Crystal record: Mg2Hg5Te7 (R3m)

The starting structure is that of HgTe (F-43m), with 2/7 of the Hg replaced by Mg in one ordered arrangement.

Our DFT code relaxed the cell in r2SCAN, with our DFT code's soft PAW datasets, plane waves to 500 eV, Gaussian smearing of 0.02 eV. That geometry also served for the hybrid HSE06 (our DFT code).

Computing times, on virtual CPUs of a shared AMD EPYC server
Method | k-points | One run
r2SCAN (our DFT code) | 6×6×6 | 2.7 min on 2 CPUs
r2SCAN+rVV10 (our DFT code) | 6×6×6 | 1.9 min on 2 CPUs
rMS-RPBEl (VASP) | 6×6×6 | not given
HISS (our DFT code) | 4×4×4 | 1.8 min on 8 CPUs
HSE06 (our DFT code) | 4×4×4 | 3.7 min on 8 CPUs
One run is the wall time to compute the 14-atom cell from scratch, at fixed geometry with those k-points, plus any analysis of its bands, orbitals and charges, which differs between methods. Semilocal runs correct the energies, forces and stresses of HSE06 (our DFT code) for a coarse k-mesh, and a single run's time leaves them out.

Spin-orbit coupling is left out of the properties listed below, though the crystal holds Hg and Te. For the thermal conductivity, force constants were fitted to randomly displaced supercells, with k-meshes of their own, for the phonons' Boltzmann equation with three-phonon, four-phonon and isotope scattering. The crystal is perfect, ordered and at its 0 K volume, and conduction and scattering by electrons are left out. With r2SCAN or PBEsol, half of about 90 measured crystals came within a fifth and nine in ten within a factor of 2, not counting the softest and most anharmonic, for which no value is given. Heat that tunnels between modes is added, by Wigner's formula. Where a gap was too narrow for Born charges, long-range dipole forces are left out, which in tests changed a value by up to about 10%. A random alloy can conduct several times less than an ordered one, and tens of times less if its masses differ widely. The HSE06 k-mesh is coarse, which can put its gap about 0.1 eV off.

Property | Method and value
Band gap (eV) | r2SCAN gives 0.00, HSE06 gives 0.36
Formation energy (eV/atom) | r2SCAN gives −0.439
Volume per atom (Å³) | r2SCAN gives 35.02
Mean lattice thermal conductivity at 300 K (W/(m K)) | r2SCAN gives 1.07

It has no band gap in r2SCAN. PBEsol in our DFT code disagrees on the mean lattice thermal conductivity at 300 K, giving 1.44 W/(m K). The hybrid HISS in our DFT code disagrees on the band gap, giving 0.62 eV.

At 0 K, r2SCAN finds no imaginary vibration at the zone centre.

data_Mg2Hg5Te7
_symmetry_space_group_name_H-M 'R3m'
_symmetry_Int_Tables_number 160
_cell_length_a 4.633
_cell_length_b 4.633
_cell_length_c 79.12
_cell_angle_alpha 90
_cell_angle_beta 90
_cell_angle_gamma 120
loop_
_atom_site_label
_atom_site_fract_x
_atom_site_fract_y
_atom_site_fract_z
Mg1 0 0 0.7146
Mg2 0 0 0.4278
Te1 0 0 0.0371
Te2 0 0 0.7501
Te3 0 0 0.4633
Te4 0 0 0.1779
Te5 0 0 0.8926
Te6 0 0 0.6074
Te7 0 0 0.3221
Hg1 0 0 0.0009
Hg2 0 0 0.1421
Hg3 0 0 0.8567
Hg4 0 0 0.5714
Hg5 0 0 0.2861